CaNbVO6 (Cm)

CaNbVO6 was modelled from CaV2O6 (C2/m) by replacing 50% of the V by Nb in an ordered pattern.

We optimised the atoms and lattice with plane-wave r2SCAN in VASP, keeping the symmetry. For comparison we relaxed it with the hybrid HSE06 (VASP) and PBEsol (VASP).

Computing times, on virtual CPUs of a shared Intel Xeon server
Method | k-points | One run
r2SCAN (VASP) | 7×7×4 | not given
r2SCAN (GPAW) | 7×7×4 | 12 min on 8 CPUs
PBEsol (VASP) | 7×7×4 | not given
mBJ (VASP) | 7×7×4 | not given
HSE06 (VASP) | 4×4×2 | not given
M06-HF (VASP) | 4×4×2 | not given
One run is the wall time to compute the 9-atom cell from scratch, at fixed geometry with those k-points, plus any analysis of its bands, orbitals and charges, which differs between methods. Semilocal runs correct the energies, forces and stresses of HSE06 (VASP) for a coarse k-mesh, and a single run's time leaves them out.

The cell's proportions changed by 27% as it relaxed. The HSE06 k-mesh is coarse, which can put its gap about 0.05 eV off.

Method | Band gap (eV) | Formation energy (eV/atom) | Volume per atom (Å³)
r2SCAN | 2.86 | −2.990 | 12.99
HSE06 | 4.18 | −2.847 | 13.01
PBEsol | 2.58 | −2.808 | 12.84

In r2SCAN the gap is nearly direct; the valence edge is mainly O p; the conduction edge is mainly V d. M06-HF typically makes a semiconductor's gap 4.5 eV too wide. The hybrid M06-HF in the program VASP disagrees on the band gap, giving 11.20 eV.

At 0 K, the machine-learned potential PET-MAD-S 1.6+D3(BJ) finds it unstable, with imaginary vibration at the zone centre (down to 103i cm⁻¹).

data_CaNbVO6
_symmetry_space_group_name_H-M 'Cm'
_symmetry_Int_Tables_number 8
_cell_length_a 9.643
_cell_length_b 3.71
_cell_length_c 7.182
_cell_angle_alpha 90
_cell_angle_beta 114.48
_cell_angle_gamma 90
loop_
_atom_site_label
_atom_site_fract_x
_atom_site_fract_y
_atom_site_fract_z
O1 0.014 0 0.6885
O2 0.9725 0 0.3124
O3 0.3035 0 0.4254
O4 0.6971 0 0.5527
O5 0.3381 0 0.8814
O6 0.672 0 0.1378
Ca1 0.0032 0 0.0046
Nb1 0.181 0 0.6294
V1 0.8186 0 0.3679

Ca has 6 O at 2.32 to 2.39 Å; Nb has 6 O at 1.82 to 2.33 Å; V has 5 O at 1.67 to 2.10 Å.